Relaxed structures: Hf2TaSSe5

One point defect at a time was put into Hf2TaSSe5: Se vacancy (site 5 of 5); S-on-Se antisite (site 5 of 5). The perfect cell has 36 atoms. Its lattice was held, and the atoms relaxed.

Hf2TaSSe5 (P3m1), relaxed in r2SCAN+D3(BJ):
{"group": "P3m1", "cell": {"a": 3.644, "c": 18.494}, "sites": [["Hf", "1b", "1/3", "2/3", 0.3328], ["Hf", "1b", "1/3", "2/3", 0.6739], ["S", "1a", 0, 0, 0.7501], ["Se", "1a", 0, 0, 0.0817], ["Se", "1a", 0, 0, 0.4194], ["Se", "1c", "2/3", "1/3", 0.2461], ["Se", "1c", "2/3", "1/3", 0.5862], ["Se", "1c", "2/3", "1/3", 0.9127], ["Ta", "1b", "1/3", "2/3", 0.9972]]}

Hf2TaSSe5 (P3m1), relaxed in rVV10:
{"group": "P3m1", "cell": {"a": 3.689, "c": 18.505}, "sites": [["Hf", "1b", "1/3", "2/3", 0.3258], ["Hf", "1b", "1/3", "2/3", 0.6669], ["S", "1a", 0, 0, 0.2488], ["Se", "1a", 0, 0, 0.5788], ["Se", "1a", 0, 0, 0.9167], ["Se", "1c", "2/3", "1/3", 0.0893], ["Se", "1c", "2/3", "1/3", 0.4152], ["Se", "1c", "2/3", "1/3", 0.7553], ["Ta", "1b", "1/3", "2/3", 0.003]]}

Hf2TaSSe5 (P3m1), relaxed in r2SCAN+D3(BJ)-ATM:
{"group": "P3m1", "cell": {"a": 3.65, "c": 18.615}, "sites": [["Hf", "1c", "2/3", "1/3", 0.3328], ["Hf", "1c", "2/3", "1/3", 0.6738], ["S", "1a", 0, 0, 0.7495], ["Se", "1a", 0, 0, 0.0811], ["Se", "1a", 0, 0, 0.4188], ["Se", "1b", "1/3", "2/3", 0.2467], ["Se", "1b", "1/3", "2/3", 0.5867], ["Se", "1b", "1/3", "2/3", 0.9133], ["Ta", "1c", "2/3", "1/3", 0.9972]]}

A neutral Se vacancy (site 5 of 5) in Hf2TaSSe5 (P3m1), 36-atom cell, relaxed in r2SCAN+D3(BJ):
{"group": "P3m1", "cell": {"a": 7.288, "c": 18.494}, "sites": [["Hf", "1c", "2/3", "1/3", 0.3266], ["Hf", "1c", "2/3", "1/3", 0.6667], ["Hf", "3d", 0.1667, 0.3334, 0.3265], ["Hf", "3d", 0.169, 0.338, 0.6665], ["S", "1a", 0, 0, 0.2503], ["S", "3d", 0.0001, 0.5, 0.2502], ["Se", "1a", 0, 0, 0.5812], ["Se", "1a", 0, 0, 0.9183], ["Se", "1b", "1/3", "2/3", 0.0873], ["Se", "1b", "1/3", "2/3", 0.4143], ["Se", "3d", 0.0017, 0.5009, 0.9177], ["Se", "3d", 0.3311, 0.1655, 0.7539], ["Se", "3d", 0.3333, 0.1667, 0.4143], ["Se", "3d", 0.3344, 0.1672, 0.0869], ["Se", "3d", 0.5008, 0.0015, 0.5807], ["Ta", "1c", "2/3", "1/3", 0.0015], ["Ta", "3d", 0.1665, 0.3331, 0.0028]]}

A neutral Se vacancy (site 5 of 5) in Hf2TaSSe5 (P3m1), 36-atom cell, relaxed in rVV10:
{"group": "P3m1", "cell": {"a": 7.378, "c": 18.505}, "sites": [["Hf", "1c", "2/3", "1/3", 0.3264], ["Hf", "1c", "2/3", "1/3", 0.6678], ["Hf", "3d", 0.1667, 0.3334, 0.3262], ["Hf", "3d", 0.168, 0.3359, 0.6661], ["S", "1a", 0, 0, 0.2493], ["S", "3d", 0.5, 0.0001, 0.2493], ["Se", "1a", 0, 0, 0.5799], ["Se", "1a", 0, 0, 0.9167], ["Se", "1b", "1/3", "2/3", 0.0891], ["Se", "1b", "1/3", "2/3", 0.4158], ["Se", "3d", 0.0023, 0.5011, 0.9158], ["Se", "3d", 0.3308, 0.1654, 0.7556], ["Se", "3d", 0.3333, 0.1667, 0.4159], ["Se", "3d", 0.3347, 0.1673, 0.0886], ["Se", "3d", 0.5003, 0.0005, 0.5791], ["Ta", "1c", "2/3", "1/3", 0.0012], ["Ta", "3d", 0.1665, 0.3329, 0.0029]]}

A neutral Se vacancy (site 5 of 5) in Hf2TaSSe5 (P3m1), 36-atom cell, relaxed in r2SCAN+D3(BJ)-ATM:
{"group": "P3m1", "cell": {"a": 7.299, "c": 18.615}, "sites": [["Hf", "1c", "2/3", "1/3", 0.3266], ["Hf", "1c", "2/3", "1/3", 0.6666], ["Hf", "3d", 0.1667, 0.3334, 0.3266], ["Hf", "3d", 0.1689, 0.3377, 0.6663], ["S", "1a", 0, 0, 0.251], ["S", "3d", 0.0001, 0.5, 0.2509], ["Se", "1a", 0, 0, 0.5816], ["Se", "1a", 0, 0, 0.919], ["Se", "1b", "1/3", "2/3", 0.0867], ["Se", "1b", "1/3", "2/3", 0.4137], ["Se", "3d", 0.0015, 0.5007, 0.9184], ["Se", "3d", 0.331, 0.1655, 0.7531], ["Se", "3d", 0.3334, 0.1667, 0.4138], ["Se", "3d", 0.3342, 0.1671, 0.0863], ["Se", "3d", 0.5008, 0.0016, 0.5811], ["Ta", "1c", "2/3", "1/3", 0.0017], ["Ta", "3d", 0.1666, 0.3331, 0.0028]]}

A neutral S-on-Se antisite (site 5 of 5) in Hf2TaSSe5 (P3m1), 36-atom cell, relaxed in r2SCAN+D3(BJ):
{"group": "P3m1", "cell": {"a": 7.288, "c": 18.494}, "sites": [["Hf", "1c", "2/3", "1/3", 0.3263], ["Hf", "1c", "2/3", "1/3", 0.6679], ["Hf", "3d", 0.1667, 0.3333, 0.3263], ["Hf", "3d", 0.1678, 0.3357, 0.6686], ["S", "1a", 0, 0, 0.2501], ["S", "1b", "1/3", "2/3", 0.7452], ["S", "3d", 0, 0.5, 0.2501], ["Se", "1a", 0, 0, 0.5821], ["Se", "1a", 0, 0, 0.918], ["Se", "1b", "1/3", "2/3", 0.0871], ["Se", "1b", "1/3", "2/3", 0.414], ["Se", "3d", 0.0007, 0.5003, 0.9177], ["Se", "3d", 0.3333, 0.1666, 0.755], ["Se", "3d", 0.3333, 0.1667, 0.414], ["Se", "3d", 0.3337, 0.1668, 0.0869], ["Se", "3d", 0.5003, 0.0007, 0.5813], ["Ta", "1c", "2/3", "1/3", 0.002], ["Ta", "3d", 0.1667, 0.3333, 0.0025]]}

A neutral S-on-Se antisite (site 5 of 5) in Hf2TaSSe5 (P3m1), 36-atom cell, relaxed in rVV10:
{"group": "P3m1", "cell": {"a": 7.378, "c": 18.505}, "sites": [["Hf", "1b", "1/3", "2/3", 0.326], ["Hf", "1b", "1/3", "2/3", 0.6675], ["Hf", "3d", 0.3308, 0.1654, 0.6685], ["Hf", "3d", 0.3334, 0.1667, 0.326], ["S", "1a", 0, 0, 0.746], ["S", "1c", "2/3", "1/3", 0.249], ["S", "3d", 0.1666, 0.3333, 0.249], ["Se", "1a", 0, 0, 0.0891], ["Se", "1a", 0, 0, 0.4155], ["Se", "1c", "2/3", "1/3", 0.5805], ["Se", "1c", "2/3", "1/3", 0.9165], ["Se", "3d", 0.0004, 0.5002, 0.0888], ["Se", "3d", 0.1662, 0.3325, 0.9161], ["Se", "3d", 0.167, 0.334, 0.5795], ["Se", "3d", 0.5, 0, 0.7565], ["Se", "3d", 0.5, 0, 0.4155], ["Ta", "1b", "1/3", "2/3", 0.002], ["Ta", "3d", 0.3333, "1/6", 0.0027]]}

A neutral S-on-Se antisite (site 5 of 5) in Hf2TaSSe5 (P3m1), 36-atom cell, relaxed in r2SCAN+D3(BJ)-ATM:
{"group": "P3m1", "cell": {"a": 7.299, "c": 18.615}, "sites": [["Hf", "1b", "1/3", "2/3", 0.3264], ["Hf", "1b", "1/3", "2/3", 0.6679], ["Hf", "3d", 0.331, 0.1655, 0.6685], ["Hf", "3d", 0.3334, 0.1667, 0.3264], ["S", "1a", 0, 0, 0.7446], ["S", "1c", "2/3", "1/3", 0.2507], ["S", "3d", 0.1666, 0.3333, 0.2507], ["Se", "1a", 0, 0, 0.0864], ["Se", "1a", 0, 0, 0.4135], ["Se", "1c", "2/3", "1/3", 0.5827], ["Se", "1c", "2/3", "1/3", 0.9186], ["Se", "3d", 0.0003, 0.5002, 0.0863], ["Se", "3d", 0.1664, 0.3327, 0.9184], ["Se", "3d", 0.167, 0.3341, 0.5819], ["Se", "3d", 0.5, 0, 0.4134], ["Se", "3d", 0.5, 0.0001, 0.7544], ["Ta", "1b", "1/3", "2/3", 0.002], ["Ta", "3d", 0.3333, 0.1667, 0.0025]]}
